Relaxed structures from a DFT study of interstitial B in BaTiO3 (R3m)

They can include metastable forms and reference structures, such as a clean host or a free molecule. Learned potentials proposed many of the starting structures, and made any amorphous part.

A periodic cell (BBa12O36Ti12, charge +1), relaxed in HSE06:
61
Lattice="-5.6797 6.5584 -4.6628 2.8399 8.198 4.6628 5.6797 6.5584 -4.6628" pbc="T T T"
Ba -0.012 9.886 -6.964
O 2.841 9.821 -6.914
O 0.01 14.808 -6.866
O -2.788 9.878 -6.815
O -1.384 12.385 -6.813
O 1.35 12.354 -6.77
O 1.501 17.341 -6.837
Ti -2.828 8.321 -5.864
Ti -0.022 13.206 -5.866
O 1.592 8.992 -4.695
Ba 5.683 6.642 -4.615
O -1.343 8.894 -4.551
Ba 2.768 11.49 -4.602
O 2.891 16.393 -4.574
O -2.845 6.529 -4.461
O 2.855 6.522 -4.527
O -4.24 9.12 -4.499
O 4.359 9.076 -4.529
O 4.2 13.924 -4.546
O 1.436 14.043 -4.534
O 1.444 18.907 -4.528
O -0.192 11.814 -4.356
Ti 2.813 14.834 -3.599
Ti 2.764 5.005 -3.52
Ti 0.183 9.13 -3.55
Ti 5.64 9.839 -3.535
B -0.541 10.984 -3.354
Ba -0.014 3.27 -2.32
Ba -2.887 8.223 -2.294
O -1.405 11.099 -2.322
Ba 5.603 13.154 -2.309
O 4.31 15.584 -2.259
O -1.407 5.716 -2.172
O 1.382 5.759 -2.221
Ba 2.922 8.164 -2.249
O 1.517 10.532 -2.237
O 4.264 10.679 -2.21
O 2.801 13.031 -2.203
Ba 0.009 13.43 -2.206
O 1.432 15.661 -2.226
O -0.064 8.102 -2.056
O -1.351 15.704 -2.14
Ti 2.781 11.389 -1.269
Ti 5.659 16.412 -1.32
Ti -0.115 6.438 -1.141
Ti -2.99 11.703 -1.149
Ba 2.813 14.562 -0.075
Ba 2.704 5.016 0.004
Ba -0.028 9.871 -0.008
Ba 5.657 9.911 0.048
O -0.013 4.946 0.133
O 4.191 7.557 0.135
O 2.808 9.893 0.128
O 1.346 12.32 0.099
O 1.446 7.434 0.151
O 4.339 12.337 0.166
O -1.424 12.368 0.157
Ti 2.771 8.242 1.106
Ti -0.025 13.107 1.098
O 1.421 9.087 2.437
O 2.761 6.692 2.507

A periodic cell (BBa12O36Ti12, net moment 1 μB), relaxed in HSE06:
61
Lattice="-5.6797 6.5584 -4.6628 2.8399 8.198 4.6628 5.6797 6.5584 -4.6628" pbc="T T T"
O 0.138 14.743 -7.019
O -2.825 9.813 -6.916
O 2.833 9.816 -6.888
O -1.359 12.34 -6.907
O 1.41 12.308 -6.927
O 1.424 17.251 -6.949
Ti -0.014 13.003 -5.87
Ba 2.774 11.485 -4.752
Ba -2.801 11.463 -4.673
O 2.854 16.503 -4.668
O 2.807 6.507 -4.568
O -2.84 6.557 -4.557
Ba -0.02 6.558 -4.641
O -4.191 9.038 -4.632
O -1.364 9.07 -4.575
O 1.404 9.076 -4.568
O 0.015 11.578 -4.644
O 1.485 13.997 -4.574
O 4.261 13.953 -4.56
O 4.337 9.076 -4.523
Ba 0.147 16.337 -4.522
Ti 5.832 9.597 -3.544
Ti 0.003 9.713 -3.508
Ti 2.852 14.6 -3.463
B 4.291 10.978 -2.511
Ba 2.749 8.037 -2.367
Ba -0.015 3.257 -2.284
O 1.397 5.754 -2.302
Ba -2.781 8.156 -2.275
O 0.005 8.298 -2.317
O -1.462 10.731 -2.274
Ba -0.032 13.11 -2.346
Ba 5.797 13.241 -2.34
O 2.781 13.258 -2.258
Ba 2.827 18.021 -2.346
O -1.393 5.786 -2.236
O 1.441 10.723 -2.217
O -1.346 15.603 -2.229
O 1.421 15.634 -2.231
O 4.287 15.631 -2.241
O 4.107 10.067 -1.681
Ti 0.014 16.398 -1.267
Ti 5.656 16.424 -1.264
Ti 0.003 6.387 -1.156
Ti -2.851 11.374 -1.237
Ti 2.639 11.424 -0.997
O 0.127 4.972 -0.082
O 4.241 7.475 0.033
Ba -0.059 9.803 0.018
Ba 8.495 14.7 -0.033
O 1.465 7.423 0.06
O 4.262 12.29 0.065
O 7.043 12.336 0.075
O -1.389 12.358 0.082
O 1.358 12.375 0.121
O 2.656 9.87 0.287
Ti 5.62 13.081 1.03
Ti 2.848 8.153 1.07
Ti -0.066 13.166 1.071
O 2.845 6.611 2.357
O 1.357 9.051 2.514

A periodic cell (BBa12O36Ti12, charge -1), relaxed in HSE06:
61
Lattice="-5.6797 6.5584 -4.6628 2.8399 8.198 4.6628 5.6797 6.5584 -4.6628" pbc="T T T"
O 0.137 14.62 -6.971
O -2.84 9.822 -6.92
O 2.864 9.81 -6.885
O -1.369 12.311 -6.885
O 1.425 12.252 -6.914
O 1.413 17.233 -6.908
Ti -0.025 13.079 -5.913
Ba -0.033 6.569 -4.651
Ba -2.831 11.47 -4.653
Ba 2.742 11.492 -4.743
O -2.843 6.545 -4.555
O 2.831 6.506 -4.576
O -4.2 9.042 -4.629
O -1.38 9.059 -4.574
O 1.398 9.052 -4.584
O 0.017 11.489 -4.574
O 4.271 13.941 -4.583
O 1.478 13.984 -4.568
O 2.857 16.48 -4.637
O 4.298 9.05 -4.52
Ba 0.127 16.351 -4.499
Ti -0.025 9.769 -3.553
Ti 5.688 9.687 -3.479
Ti 2.82 14.642 -3.459
B 4.274 11.054 -2.556
Ba 2.71 8.055 -2.363
Ba -0.017 3.278 -2.279
O 1.428 5.74 -2.348
Ba -2.807 8.184 -2.293
O 0.01 8.281 -2.302
O -1.461 10.706 -2.26
O -2.84 13.123 -2.265
Ba -0.028 13.092 -2.334
Ba 5.774 13.245 -2.326
O 2.747 13.321 -2.26
Ba 2.823 18.038 -2.342
O -1.39 5.79 -2.248
O 1.495 10.698 -2.218
O -1.364 15.593 -2.224
O 4.311 15.636 -2.247
O 1.402 15.656 -2.23
O 4.227 10.011 -1.811
Ti 5.665 16.429 -1.263
Ti -0.053 6.437 -1.153
Ti -2.883 11.404 -1.215
Ti -0.051 16.437 -1.226
Ti 2.742 11.397 -1.065
O 0.13 4.988 -0.128
O 4.258 7.436 0.05
Ba -0.051 9.826 -0.011
O 4.301 12.274 0.048
Ba 8.504 14.724 -0.011
O 1.483 7.429 0.084
O -1.368 12.34 0.089
O 7.084 12.327 0.077
O 1.394 12.362 0.107
O 2.744 9.842 0.243
Ti 2.854 8.176 1.078
Ti 5.605 13.106 1.063
Ti -0.046 13.158 1.066
O 1.385 9.049 2.487

A periodic cell (BBa12O36Ti12, charge +2, net moment 1 μB), relaxed in HSE06:
61
Lattice="-5.6797 6.5584 -4.6628 2.8399 8.198 4.6628 5.6797 6.5584 -4.6628" pbc="T T T"
Ba -0.002 9.823 -6.961
O -2.843 9.781 -6.866
O 2.855 9.79 -6.916
O 1.35 12.306 -6.939
O -0.003 14.701 -6.882
Ti 0.072 13.106 -5.93
Ti -2.959 8.311 -5.802
Ba 2.786 11.481 -4.706
O -2.786 6.492 -4.556
O -1.376 8.98 -4.637
O 1.438 9.011 -4.632
O 4.306 9.004 -4.621
O -0.012 11.422 -4.629
O 1.424 13.885 -4.613
O 2.844 16.329 -4.604
O 2.831 6.506 -4.524
O -4.218 9.042 -4.509
Ba -0.177 16.028 -4.478
O 1.553 18.907 -4.484
Ti -0.103 9.877 -3.613
Ti 5.467 9.856 -3.558
Ti 2.714 14.868 -3.543
Ti 2.842 5.144 -3.334
Ba 5.545 13.345 -2.589
O 1.394 5.64 -2.351
O 4.118 10.539 -2.364
O -1.391 10.581 -2.392
O -1.404 5.714 -2.26
O 0.004 8.104 -2.295
Ba -2.864 8.217 -2.323
Ba 2.771 8.219 -2.33
O 1.414 10.675 -2.254
O -2.847 13.101 -2.271
Ba -0.003 13.115 -2.345
O 1.452 15.512 -2.346
O 4.25 15.607 -2.292
O 4.221 5.748 -2.233
O 2.878 13.017 -2.237
O -1.387 15.601 -2.142
O 6.682 11.044 -1.674
Ti -0.157 6.628 -1.257
Ti 2.756 11.421 -1.334
Ti 5.606 16.449 -1.276
Ti -2.687 11.586 -1.164
B 6.263 11.801 -0.605
O 4.971 12.083 -0.207
O -1.423 7.355 -0.055
Ba 0.003 0.035 -0.023
Ba 2.799 4.949 0.042
O 1.427 7.384 0.023
Ba 0 9.849 -0.032
Ba 2.828 14.798 -0.044
O 0.006 4.833 0.137
O 4.152 7.345 0.132
O 2.837 9.793 0.107
O -1.237 12.273 0.054
O 1.547 12.308 0.087
Ti 0.083 13.127 1.032
Ti 2.737 8.147 1.076
Ba 2.808 11.433 2.341
O 1.351 9.011 2.401

A periodic cell (BBa12O36Ti12, charge +3), relaxed in DD-RSH-CAM:
61
Lattice="-5.6797 6.5584 -4.6628 2.8399 8.198 4.6628 5.6797 6.5584 -4.6628" pbc="T T T"
Ba 0.01 9.82 -6.981
O 2.836 9.768 -6.928
O 1.327 12.303 -6.924
O -0.016 14.706 -6.892
O -2.833 9.784 -6.842
Ti 0.064 13.104 -5.937
Ti -2.938 8.305 -5.837
Ba 2.787 11.487 -4.734
O -2.796 6.462 -4.553
O -1.392 8.994 -4.591
O 1.359 9.044 -4.598
O 4.27 8.997 -4.645
O -0.035 11.418 -4.598
O 1.43 13.901 -4.609
O 2.852 16.32 -4.573
O 2.831 6.545 -4.516
O -4.251 9.034 -4.514
Ba -0.175 16.055 -4.528
O 1.631 18.985 -4.422
Ti -0.023 9.822 -3.686
Ti 5.471 9.798 -3.631
Ti 2.713 14.871 -3.553
Ti 2.859 5.174 -3.336
Ba 5.523 13.276 -2.596
O 1.388 5.654 -2.359
O 4.134 10.539 -2.354
Ba 0.023 13.151 -2.371
O -1.416 5.698 -2.292
O -0.02 8.11 -2.288
Ba -2.878 8.208 -2.334
Ba 2.771 8.209 -2.328
O 1.366 10.646 -2.267
O -1.556 10.652 -2.285
O 1.456 15.521 -2.336
O 4.265 15.581 -2.276
O 4.212 5.782 -2.198
O 2.859 12.974 -2.214
O -2.82 13.097 -2.236
O -1.377 15.628 -2.157
O 6.814 11.117 -1.58
Ti 2.742 11.358 -1.395
Ti -0.151 6.635 -1.271
Ti 5.656 16.4 -1.328
Ti -2.599 11.613 -1.191
B 6.367 11.862 -0.529
O 5.07 12.111 -0.165
O -1.415 7.329 -0.078
Ba 2.835 14.784 -0.066
Ba 0.031 0.044 -0.023
Ba 2.8 4.931 0.029
O 1.418 7.372 0.027
Ba -0.013 9.827 -0.027
O -1.321 12.268 0.012
O -0.01 4.803 0.132
O 4.129 7.361 0.142
O 2.819 9.793 0.094
O 1.488 12.297 0.083
Ti 2.738 8.151 1.049
Ti 0.139 13.128 1.038
Ba 2.833 11.439 2.325
O 1.339 9.003 2.396

A periodic cell (BBa12O36Ti12, charge +1), relaxed in DD-RSH-CAM:
61
Lattice="-5.6797 6.5584 -4.6628 2.8399 8.198 4.6628 5.6797 6.5584 -4.6628" pbc="T T T"
Ba -0.012 9.891 -6.975
O 2.833 9.815 -6.915
O 0.01 14.805 -6.862
O -2.782 9.876 -6.812
O -1.383 12.393 -6.807
O 1.335 12.357 -6.756
O 1.511 17.357 -6.833
Ti -2.821 8.324 -5.869
Ti -0.026 13.211 -5.861
O 1.586 8.981 -4.7
Ba 5.684 6.652 -4.613
O -1.35 8.875 -4.56
Ba 2.765 11.49 -4.602
O 2.891 16.385 -4.571
O -2.847 6.511 -4.452
O 2.852 6.516 -4.523
O -4.243 9.127 -4.493
O 4.366 9.085 -4.523
O 4.195 13.928 -4.549
O 1.438 14.047 -4.531
O 1.447 18.916 -4.531
O -0.202 11.819 -4.347
Ti 0.167 9.114 -3.567
Ti 2.817 14.838 -3.606
Ti 2.773 5.003 -3.522
Ti 5.64 9.847 -3.537
B -0.546 10.985 -3.356
Ba -0.012 3.268 -2.318
Ba -2.895 8.216 -2.298
Ba 2.925 8.162 -2.255
O -1.407 11.111 -2.329
Ba 5.602 13.156 -2.314
O 4.311 15.584 -2.263
O -1.406 5.71 -2.167
O 1.376 5.756 -2.215
O 1.538 10.53 -2.225
O 4.27 10.677 -2.206
O 2.806 13.015 -2.193
Ba 0.012 13.436 -2.208
O 1.428 15.662 -2.227
O -0.063 8.09 -2.073
O -1.343 15.711 -2.131
Ti 2.792 11.378 -1.268
Ti 5.65 16.413 -1.325
Ti -2.984 11.72 -1.155
Ti -0.115 6.437 -1.15
Ba 2.812 14.546 -0.081
Ba 2.701 5.024 -0.001
Ba -0.027 9.868 -0.019
Ba 5.662 9.912 0.045
O -0.014 4.947 0.132
O 4.183 7.563 0.142
O 2.811 9.891 0.133
O 1.341 12.315 0.107
O 1.449 7.442 0.152
O 4.352 12.339 0.177
O -1.424 12.368 0.156
Ti 2.766 8.247 1.104
Ti -0.021 13.098 1.097
O 1.413 9.091 2.436
O 2.758 6.7 2.51

A periodic cell (BBa12O36Ti12, net moment 1 μB), relaxed in DD-RSH-CAM:
61
Lattice="-5.6797 6.5584 -4.6628 2.8399 8.198 4.6628 5.6797 6.5584 -4.6628" pbc="T T T"
O 0.139 14.757 -7.017
O 1.433 17.24 -6.962
O -2.831 9.806 -6.915
O 2.821 9.812 -6.879
O -1.347 12.348 -6.901
O 1.408 12.318 -6.921
Ti 0.002 13 -5.877
Ba 2.783 11.479 -4.759
Ba -2.791 11.463 -4.676
O 0.023 11.586 -4.657
O 2.849 16.514 -4.68
O 2.796 6.498 -4.564
O -2.842 6.559 -4.555
Ba -0.026 6.559 -4.644
O -4.176 9.021 -4.634
O -1.346 9.078 -4.575
O 1.413 9.073 -4.566
O 1.491 14.002 -4.575
O 4.254 13.964 -4.555
O 4.37 9.083 -4.514
Ba 0.15 16.336 -4.527
Ti 5.868 9.588 -3.558
Ti 0.023 9.716 -3.505
Ti 2.857 14.592 -3.465
B 4.301 10.967 -2.511
Ba 2.762 8.04 -2.373
Ba 2.821 18.021 -2.355
Ba -0.03 3.25 -2.275
O 1.4 5.76 -2.298
Ba -2.763 8.153 -2.277
O 0.013 8.303 -2.327
O -1.466 10.73 -2.275
Ba -0.037 13.108 -2.349
Ba 5.801 13.239 -2.35
O 2.785 13.253 -2.273
O -1.382 5.795 -2.227
O 1.417 10.72 -2.223
O -1.344 15.601 -2.226
O 1.414 15.632 -2.233
O 4.283 15.632 -2.241
O 4.084 10.104 -1.667
Ti -2.845 11.379 -1.252
Ti 0.011 16.391 -1.27
Ti 5.638 16.422 -1.266
Ti 0.023 6.379 -1.161
Ti 2.615 11.437 -0.984
O 0.139 4.972 -0.092
O 4.235 7.476 0.041
Ba -0.066 9.803 0.015
Ba 8.485 14.692 -0.035
O 1.468 7.416 0.063
O 4.242 12.294 0.084
O 7.018 12.335 0.076
O -1.396 12.367 0.091
O 1.332 12.383 0.145
O 2.651 9.842 0.302
Ti 5.607 13.076 1.025
Ti 2.852 8.158 1.059
Ti -0.072 13.17 1.068
O 2.839 6.593 2.372
O 1.338 9.05 2.526

A periodic cell (BBa12O36Ti12, charge +2, net moment 1 μB), relaxed in DD-RSH-CAM:
61
Lattice="-5.6797 6.5584 -4.6628 2.8399 8.198 4.6628 5.6797 6.5584 -4.6628" pbc="T T T"
Ba 0.007 9.822 -6.959
O 2.856 9.786 -6.914
O 1.339 12.319 -6.93
O -0.01 14.707 -6.886
O -2.835 9.781 -6.85
Ti 0.069 13.108 -5.936
Ti -2.959 8.314 -5.796
Ba 2.78 11.484 -4.715
O -2.774 6.492 -4.553
O -1.373 8.987 -4.631
O 1.429 9.016 -4.636
O 4.298 9 -4.622
O -0.014 11.425 -4.633
O 1.42 13.897 -4.614
O 2.854 16.329 -4.602
O 2.834 6.509 -4.514
O -4.22 9.036 -4.508
Ba -0.193 16.034 -4.485
O 1.569 18.923 -4.476
Ti 5.456 9.836 -3.568
Ti -0.11 9.883 -3.619
Ti 2.712 14.873 -3.55
Ti 2.849 5.148 -3.332
Ba 5.535 13.329 -2.588
O 4.117 10.534 -2.362
O -1.382 10.587 -2.398
Ba -0.009 13.126 -2.353
O 1.465 15.512 -2.36
O 1.399 5.641 -2.347
O -1.398 5.709 -2.263
O -0.001 8.092 -2.297
Ba -2.863 8.214 -2.323
Ba 2.762 8.215 -2.33
O 1.406 10.665 -2.262
O -2.852 13.114 -2.281
O 4.254 15.601 -2.294
O 4.223 5.755 -2.226
O 2.871 12.997 -2.232
O -1.374 15.617 -2.133
O 6.693 11.065 -1.644
Ti 2.746 11.395 -1.356
Ti -0.153 6.628 -1.264
Ti 5.603 16.45 -1.281
Ti -2.687 11.591 -1.158
B 6.28 11.816 -0.582
O 4.999 12.093 -0.183
O -1.416 7.343 -0.066
Ba 2.836 14.8 -0.055
Ba 2.794 4.949 0.035
O 1.417 7.377 0.026
Ba -0.003 9.845 -0.03
O 0.001 4.812 0.149
O 4.135 7.354 0.135
O 2.824 9.79 0.102
O -1.225 12.281 0.062
O 1.539 12.307 0.079
Ti 0.109 13.122 1.02
Ti 2.721 8.129 1.08
Ba 2.81 11.429 2.335
O 1.342 9.01 2.404
Ba 2.851 8.234 4.634

A periodic cell (BBa12O36Ti12, charge -1), relaxed in HSE06:
61
Lattice="-5.6797 6.5584 -4.6628 2.8399 8.198 4.6628 5.6797 6.5584 -4.6628" pbc="T T T"
O 0.14 14.61 -6.965
O -2.842 9.824 -6.925
O 2.856 9.816 -6.888
O -1.378 12.309 -6.894
O 1.413 12.258 -6.917
O 1.416 17.234 -6.917
Ti -0.013 13.045 -5.911
Ba -2.825 11.46 -4.66
Ba 2.752 11.501 -4.745
O 2.853 16.502 -4.652
O -2.839 6.542 -4.555
O 2.822 6.508 -4.569
Ba -0.024 6.569 -4.649
O -4.179 9.018 -4.642
O -1.372 9.065 -4.577
O 1.399 9.062 -4.581
O 0.016 11.519 -4.596
O 1.477 13.99 -4.571
O 4.257 13.956 -4.562
O 4.294 9.041 -4.53
Ba 0.123 16.338 -4.513
Ti 5.722 9.661 -3.485
Ti 0.002 9.751 -3.543
Ti 2.826 14.632 -3.448
B 4.282 11.067 -2.555
Ba 2.727 8.051 -2.361
Ba -0.012 3.27 -2.277
O 1.392 5.763 -2.319
Ba -2.798 8.172 -2.287
O 0.004 8.306 -2.313
O -1.467 10.723 -2.261
O -2.842 13.145 -2.276
Ba -0.02 13.105 -2.348
Ba 5.785 13.261 -2.332
Ba 2.826 18.024 -2.338
O -1.398 5.792 -2.246
O 1.474 10.701 -2.223
O 2.746 13.31 -2.246
O -1.359 15.595 -2.23
O 4.304 15.638 -2.24
O 1.411 15.659 -2.238
O 4.229 10.037 -1.824
Ti 5.676 16.436 -1.257
Ti -0.021 6.412 -1.154
Ti -2.861 11.389 -1.223
Ti -0.042 16.435 -1.227
Ti 2.711 11.404 -1.035
O 0.119 4.974 -0.111
Ba -0.048 9.808 0.005
Ba -2.85 14.722 -0.02
O 1.464 7.423 0.071
O 4.234 7.445 0.055
O -1.374 12.345 0.085
O 4.285 12.278 0.059
O 7.057 12.338 0.088
O 1.376 12.363 0.117
O 2.729 9.834 0.249
Ti 5.631 13.093 1.047
Ti 2.857 8.155 1.079
Ti -0.046 13.154 1.068
O 1.377 9.059 2.495

A periodic cell (BBa12O36Ti12, charge -1), relaxed in DD-RSH-CAM:
61
Lattice="-5.6797 6.5584 -4.6628 2.8399 8.198 4.6628 5.6797 6.5584 -4.6628" pbc="T T T"
O 0.139 14.62 -6.966
O -2.855 9.815 -6.912
O 2.859 9.814 -6.878
O -1.364 12.316 -6.88
O 1.407 12.266 -6.9
O 1.421 17.231 -6.907
Ti -0.001 13.044 -5.92
Ba -0.03 6.569 -4.668
Ba -2.833 11.465 -4.66
Ba 2.761 11.499 -4.736
O 2.852 16.505 -4.655
O 2.816 6.498 -4.574
O -4.194 9.03 -4.63
O -1.369 9.07 -4.576
O 1.394 9.061 -4.586
O 0.02 11.507 -4.583
O 1.478 13.995 -4.576
O 4.265 13.965 -4.584
O -2.837 6.536 -4.546
O 4.308 9.044 -4.506
Ba 0.125 16.344 -4.499
Ti -0.003 9.763 -3.561
Ti 5.712 9.641 -3.458
Ti 2.825 14.641 -3.467
B 4.294 11.025 -2.532
Ba 2.716 8.041 -2.366
Ba 2.818 18.032 -2.354
Ba -0.023 3.269 -2.268
O -1.394 5.795 -2.258
O 1.401 5.752 -2.338
Ba -2.798 8.178 -2.297
O 0.006 8.308 -2.328
O -1.473 10.722 -2.258
O -2.849 13.138 -2.266
Ba -0.015 13.099 -2.342
Ba 5.773 13.247 -2.344
O 2.759 13.333 -2.274
O 4.307 15.648 -2.251
O 1.493 10.701 -2.214
O -1.363 15.598 -2.215
O 1.402 15.662 -2.232
O 4.214 9.999 -1.783
Ti 5.66 16.433 -1.266
Ti -0.038 6.431 -1.171
Ti -2.866 11.391 -1.231
Ti -0.046 16.438 -1.229
Ti 2.758 11.365 -1.055
O 0.117 5.01 -0.132
Ba -0.042 9.82 -0.011
Ba -2.851 14.715 -0.019
O 1.476 7.433 0.078
O 4.233 7.449 0.073
O 4.282 12.278 0.06
O 7.047 12.339 0.089
O -1.363 12.35 0.097
O 1.388 12.36 0.106
O 2.733 9.836 0.261
Ti 5.606 13.098 1.043
Ti 2.856 8.159 1.076
Ti -0.022 13.145 1.054
O 1.363 9.059 2.511

A periodic cell (BBa12O36Ti12, charge +1), relaxed in r2SCAN:
61
Lattice="-5.6797 6.5584 -4.6628 2.8399 8.198 4.6628 5.6797 6.5584 -4.6628" pbc="T T T"
O 2.854 9.834 -6.926
Ba -0.009 9.89 -6.936
O 0.007 14.819 -6.882
O 1.48 17.312 -6.86
O -2.797 9.885 -6.838
O 1.37 12.348 -6.802
O -1.39 12.371 -6.838
Ti -2.855 8.319 -5.826
Ti -0.021 13.208 -5.835
O 1.59 8.995 -4.711
O 2.861 6.543 -4.555
Ba 5.684 6.628 -4.602
O -1.344 8.927 -4.552
O 4.342 9.062 -4.553
Ba 2.772 11.487 -4.591
O 4.212 13.923 -4.554
O 1.424 14.029 -4.551
O 2.884 16.412 -4.58
O -2.842 6.564 -4.481
O -4.232 9.102 -4.526
O 1.438 18.907 -4.542
O -0.185 11.788 -4.372
Ti 2.754 5.007 -3.485
Ti 0.207 9.161 -3.532
Ti 5.633 9.828 -3.488
Ti 2.801 14.833 -3.544
B -0.552 10.994 -3.332
Ba -0.011 3.285 -2.308
Ba -2.878 8.229 -2.27
O 1.477 10.548 -2.259
O -1.416 11.083 -2.315
Ba 5.619 13.145 -2.288
O 4.305 15.583 -2.27
O -1.418 5.724 -2.195
O 1.396 5.762 -2.244
Ba 2.913 8.169 -2.245
O 4.26 10.68 -2.235
O 2.807 13.065 -2.223
Ba 0.018 13.415 -2.179
O -1.369 15.691 -2.174
O 1.443 15.66 -2.235
O -0.05 8.101 -2.071
Ti 5.686 16.399 -1.286
Ti 2.767 11.407 -1.231
Ti -0.121 6.456 -1.086
Ti -2.982 11.668 -1.113
Ba 2.706 5.008 0.012
Ba -0.029 9.878 0.014
Ba 2.817 14.586 -0.045
O -0.016 4.941 0.119
O 1.434 7.42 0.128
O 4.214 7.532 0.107
O 2.81 9.89 0.098
Ba 5.655 9.911 0.066
O 1.362 12.319 0.084
O 4.32 12.329 0.136
O -1.431 12.364 0.144
Ti 2.783 8.219 1.141
Ti -0.02 13.125 1.134
O 1.434 9.077 2.407
O 2.775 6.685 2.481
